Relaxed structures: SmAsO4

In SmAsO4, every Sm atom was replaced by Sc, Ce or Bi. Each began in the structure of SmAsO4, and the atoms and the lattice relaxed within its symmetry.

CeAsO4 (I41/a), held on the lattice of SmAsO4, spin-polarized, relaxed in PBEsol (VASP):
{"group": "I4_1/a", "origin": 2, "cell": {"a": 5.093, "c": 11.309}, "sites": [["As", "4a", 0, 0.25, 0.125], ["Ce", "4b", 0, 0.25, 0.625], ["O", "16f", 0.146, 0.497, 0.2059]]}
